Relaxed structures: NbCoAl

One point defect at a time was put into NbCoAl: Co vacancy (site 1 of 3); Nb vacancy (next to 5 Al, 7 Co and 4 Nb); Co-on-Nb antisite (next to 5 Al, 7 Co and 4 Nb). The perfect cell has 36 atoms. Its lattice was held, and the atoms relaxed.

A neutral Co vacancy (site 1 of 3) in NbCoAl (Amm2), 36-atom cell, relaxed in r2SCAN:
{"group": "Amm2", "cell": {"a": 7.908, "b": 14.989, "c": 8.424}, "sites": [["Al", "4c", 0.2274, 0, 0.3397], ["Al", "4e", 0.5, 0.0811, 0.9283], ["Al", "4e", 0.5, 0.0848, 0.4295], ["Al", "4e", 0.5, 0.2474, 0.4273], ["Al", "8f", 0.2383, 0.1665, 0.8263], ["Co", "2b", 0.5, 0, 0.1761], ["Co", "4d", 0, 0.0789, 0.7413], ["Co", "4d", 0, 0.0877, 0.2453], ["Co", "4d", 0, 0.1657, 0.0021], ["Co", "4d", 0, 0.2474, 0.2465], ["Co", "4e", 0.5, 0.1676, 0.6734], ["Nb", "4c", 0.1764, 0, 0.005], ["Nb", "4c", 0.2893, 0, 0.6756], ["Nb", "8f", 0.1753, 0.1706, 0.5], ["Nb", "8f", 0.2955, 0.1649, 0.17]]}

A neutral Co vacancy (site 1 of 3) in NbCoAl (Amm2), 36-atom cell, relaxed in PBEsol:
{"group": "Amm2", "cell": {"a": 7.876, "b": 14.936, "c": 8.382}, "sites": [["Al", "4c", 0.2253, 0, 0.3418], ["Al", "4e", 0.5, 0.0811, 0.9293], ["Al", "4e", 0.5, 0.0848, 0.43], ["Al", "4e", 0.5, 0.2474, 0.428], ["Al", "8f", 0.2382, 0.1665, 0.8259], ["Co", "2b", 0.5, 0, 0.1769], ["Co", "4d", 0, 0.0788, 0.7395], ["Co", "4d", 0, 0.088, 0.2441], ["Co", "4d", 0, 0.1659, 0.0014], ["Co", "4d", 0, 0.2471, 0.2459], ["Co", "4e", 0.5, 0.1676, 0.6738], ["Nb", "4c", 0.1757, 0, 0.0049], ["Nb", "4c", 0.2899, 0, 0.6759], ["Nb", "8f", 0.1748, 0.1707, 0.5], ["Nb", "8f", 0.2947, 0.1647, 0.17]]}

A neutral Nb vacancy (next to 5 Al, 7 Co and 4 Nb) in NbCoAl (Amm2), 36-atom cell, relaxed in r2SCAN:
35
Lattice="7.9084 0 0 0 0 8.4237 0 -7.4946 -4.2118" pbc="T T T"
Nb 2.264 -5.051 -2.82
Nb 5.596 -5.006 -2.785
Co 7.886 -6.185 -2.092
Co 7.906 -3.796 -2.1
Al 3.925 -6.224 -0.583
Al 3.948 -3.785 -0.604
Al 4.01 -1.213 -0.586
Nb 1.367 -5.001 -0.02
Nb 6.531 -5.002 0
Co 7.898 -2.515 0.054
Nb 5.596 -2.488 1.427
Nb 2.264 -2.443 1.392
Co 3.952 -4.992 1.473
Co 3.966 0 1.47
Co 0.008 -6.291 2.119
Co 7.906 -3.699 2.112
Co 7.886 -1.31 2.119
Al 1.86 0 2.693
Al 1.881 -4.969 2.751
Al 6.028 -4.986 2.758
Al 6.007 0 2.753
Al 4.01 -6.282 3.626
Al 3.948 -3.71 3.607
Al 3.925 -1.271 3.629
Nb 1.367 -2.493 4.192
Nb 6.531 -2.492 4.212
Co 7.898 -4.98 4.266
Co 7.902 0 4.263
Co 3.952 -2.502 5.685
Nb 2.211 0 5.698
Nb 5.592 0 5.665
Co 0.008 -1.203 6.331
Al 1.881 -2.525 6.963
Al 6.028 -2.508 6.97
Nb 6.808 0 8.416

A neutral Nb vacancy (next to 5 Al, 7 Co and 4 Nb) in NbCoAl (Amm2), 36-atom cell, relaxed in PBEsol:
35
Lattice="7.8764 0 0 0 0 8.3817 0 -7.4681 -4.1909" pbc="T T T"
Nb 2.257 -5.015 -2.801
Nb 5.574 -4.987 -2.769
Co 7.852 -6.157 -2.085
Co 7.874 -3.784 -2.091
Al 3.907 -6.202 -0.579
Al 3.931 -3.771 -0.595
Al 3.986 -1.208 -0.576
Nb 1.358 -4.986 -0.02
Nb 6.508 -4.983 0.001
Co 7.864 -2.509 0.056
Nb 2.257 -2.453 1.39
Nb 5.574 -2.482 1.422
Co 3.935 -4.978 1.469
Co 3.962 0 1.466
Co 0.004 -6.274 2.104
Co 7.874 -3.684 2.1
Co 7.852 -1.311 2.106
Al 1.855 0 2.649
Al 1.871 -4.961 2.74
Al 6.002 -4.971 2.743
Al 5.986 0 2.741
Al 3.986 -6.26 3.615
Al 3.931 -3.697 3.596
Al 3.907 -1.266 3.612
Co 7.864 -4.959 4.246
Nb 1.358 -2.482 4.171
Nb 6.508 -2.485 4.192
Co 0.003 0 4.238
Nb 5.57 0 5.633
Co 3.935 -2.49 5.66
Nb 2.209 0 5.655
Co 0.004 -1.194 6.295
Al 1.871 -2.507 6.931
Al 6.002 -2.497 6.934
Nb 6.791 0 8.38

A neutral Co-on-Nb antisite (next to 5 Al, 7 Co and 4 Nb) in NbCoAl (Amm2), 36-atom cell, spin-polarized, relaxed in r2SCAN (doubtful):
36
Lattice="7.9084 0 0 0 0 8.4237 0 -7.4946 -4.2118" pbc="T T T"
Nb 2.32 -5.062 -2.801
Nb 5.565 -4.998 -2.777
Co 7.893 -6.211 -2.136
Co 0.004 -3.791 -2.115
Al 3.93 -6.216 -0.587
Al 3.947 -3.782 -0.605
Al 3.984 -1.212 -0.588
Nb 1.39 -4.985 0.018
Nb 6.504 -5.002 -0.01
Co 1.52 0 0
Co 7.898 -2.457 0.057
Nb 5.565 -2.497 1.434
Nb 2.32 -2.433 1.411
Co 3.938 -4.985 1.473
Co 3.928 0 1.47
Co 0.005 -6.308 2.094
Co 0.004 -3.703 2.097
Co 7.893 -1.284 2.076
Al 1.871 0 2.733
Al 5.982 0 2.734
Al 1.881 -4.994 2.773
Al 6.023 -4.99 2.752
Al 3.984 -6.283 3.624
Al 3.947 -3.712 3.607
Al 3.93 -1.279 3.625
Nb 1.39 -2.509 4.23
Nb 6.504 -2.492 4.202
Co 7.898 -5.038 4.268
Co 7.89 0 4.252
Co 3.938 -2.509 5.685
Nb 2.333 0 5.736
Nb 5.536 0 5.666
Co 0.005 -1.187 6.306
Al 1.881 -2.501 6.985
Al 6.023 -2.505 6.964
Nb 6.683 0 8.396

A neutral Co-on-Nb antisite (next to 5 Al, 7 Co and 4 Nb) in NbCoAl (Amm2), 36-atom cell, spin-polarized, relaxed in PBEsol:
36
Lattice="7.8764 0 0 0 0 8.3817 0 -7.4681 -4.1909" pbc="T T T"
Nb 2.276 -5.034 -2.804
Nb 5.554 -4.98 -2.766
Co 7.856 -6.177 -2.113
Co 0.007 -3.794 -2.092
Al 3.912 -6.195 -0.592
Al 3.925 -3.769 -0.595
Al 3.949 -1.204 -0.583
Nb 1.348 -4.97 -0.007
Nb 6.504 -4.986 -0.01
Nb 6.699 0 0.008
Co 7.874 -2.473 0.057
Nb 5.554 -2.488 1.425
Nb 2.276 -2.434 1.387
Co 3.925 -4.991 1.468
Co 3.92 0 1.462
Co 0.006 -6.295 2.139
Co 0.007 -3.675 2.099
Co 7.856 -1.292 2.078
Al 1.867 -4.977 2.744
Al 6.004 -4.97 2.736
Al 1.845 0 2.675
Al 5.986 0 2.751
Al 3.949 -6.264 3.608
Al 3.925 -3.7 3.596
Al 3.912 -1.273 3.599
Co 7.874 -4.995 4.248
Nb 1.348 -2.498 4.184
Nb 6.504 -2.482 4.181
Co 0.016 0 4.256
Nb 5.549 0 5.626
Co 3.925 -2.477 5.659
Nb 2.266 0 5.681
Co 0.006 -1.173 6.33
Al 1.867 -2.491 6.935
Al 6.004 -2.498 6.927
Co 1.541 0 8.33
